Relaxed structures: Pd3Ni13

Hydrostatic pressure was applied to Pd3Ni13. The atoms and the lattice relaxed at each pressure.

Pd3Ni13 (P-6m2), spin-polarized, relaxed in PBEsol:
{"group": "P-6m2", "cell": {"a": 5.035, "c": 8.205}, "sites": [["Ni", "1f", "2/3", "1/3", 0.5], ["Ni", "3j", 0.5059, 0.0118, 0], ["Ni", "3k", 0.1624, 0.3248, 0.5], ["Ni", "6n", 0.3379, 0.169, 0.2558], ["Pd", "1a", 0, 0, 0], ["Pd", "2h", "1/3", "2/3", 0.2492]]}

Pd3Ni13 (P-6m2), spin-polarized, relaxed in r2SCAN:
{"group": "P-6m2", "cell": {"a": 5.072, "c": 8.256}, "sites": [["Ni", "1f", "2/3", "1/3", 0.5], ["Ni", "3j", 0.5062, 0.0124, 0], ["Ni", "3k", 0.1623, 0.3245, 0.5], ["Ni", "6n", 0.3383, 0.1692, 0.2558], ["Pd", "1a", 0, 0, 0], ["Pd", "2h", "1/3", "2/3", 0.2493]]}

Pd3Ni13 (P-6m2), at 2.5 GPa, spin-polarized, relaxed in PBEsol:
{"group": "P-6m2", "cell": {"a": 5.016, "c": 8.175}, "sites": [["Ni", "1f", "2/3", "1/3", 0.5], ["Ni", "3j", 0.5058, 0.0117, 0], ["Ni", "3k", 0.1625, 0.3249, 0.5], ["Ni", "6n", 0.3379, 0.1689, 0.2558], ["Pd", "1a", 0, 0, 0], ["Pd", "2h", "1/3", "2/3", 0.2491]]}

Pd3Ni13 (P-6m2), at 2.5 GPa, spin-polarized, relaxed in r2SCAN:
{"group": "P-6m2", "cell": {"a": 5.052, "c": 8.22}, "sites": [["Ni", "1f", "2/3", "1/3", 0.5], ["Ni", "3j", 0.5062, 0.0124, 0], ["Ni", "3k", 0.1623, 0.3245, 0.5], ["Ni", "6n", 0.3383, 0.1691, 0.2558], ["Pd", "1a", 0, 0, 0], ["Pd", "2h", "1/3", "2/3", 0.2492]]}

Pd3Ni13 (P-6m2), at 5 GPa, spin-polarized, relaxed in PBEsol:
{"group": "P-6m2", "cell": {"a": 4.998, "c": 8.147}, "sites": [["Ni", "1f", "2/3", "1/3", 0.5], ["Ni", "3j", 0.5058, 0.0116, 0], ["Ni", "3k", 0.1625, 0.325, 0.5], ["Ni", "6n", 0.3378, 0.1689, 0.2558], ["Pd", "1a", 0, 0, 0], ["Pd", "2h", "1/3", "2/3", 0.2491]]}

Pd3Ni13 (P-6m2), at 5 GPa, spin-polarized, relaxed in r2SCAN:
{"group": "P-6m2", "cell": {"a": 5.032, "c": 8.187}, "sites": [["Ni", "1f", "2/3", "1/3", 0.5], ["Ni", "3j", 0.5062, 0.0123, 0], ["Ni", "3k", 0.1623, 0.3246, 0.5], ["Ni", "6n", 0.3382, 0.1691, 0.2558], ["Pd", "1a", 0, 0, 0], ["Pd", "2h", "1/3", "2/3", 0.2492]]}

Pd3Ni13 (P-6m2), at 10 GPa, spin-polarized, relaxed in PBEsol:
{"group": "P-6m2", "cell": {"a": 4.966, "c": 8.095}, "sites": [["Ni", "1f", "2/3", "1/3", 0.5], ["Ni", "3j", 0.5058, 0.0116, 0], ["Ni", "3k", 0.1626, 0.3252, 0.5], ["Ni", "6n", 0.3378, 0.1689, 0.2557], ["Pd", "1a", 0, 0, 0], ["Pd", "2h", "1/3", "2/3", 0.2491]]}

Pd3Ni13 (P-6m2), at 10 GPa, spin-polarized, relaxed in r2SCAN:
{"group": "P-6m2", "cell": {"a": 4.997, "c": 8.128}, "sites": [["Ni", "1f", "2/3", "1/3", 0.5], ["Ni", "3j", 0.5062, 0.0123, 0], ["Ni", "3k", 0.1623, 0.3246, 0.5], ["Ni", "6n", 0.3381, 0.1691, 0.2558], ["Pd", "1a", 0, 0, 0], ["Pd", "2h", "1/3", "2/3", 0.2491]]}
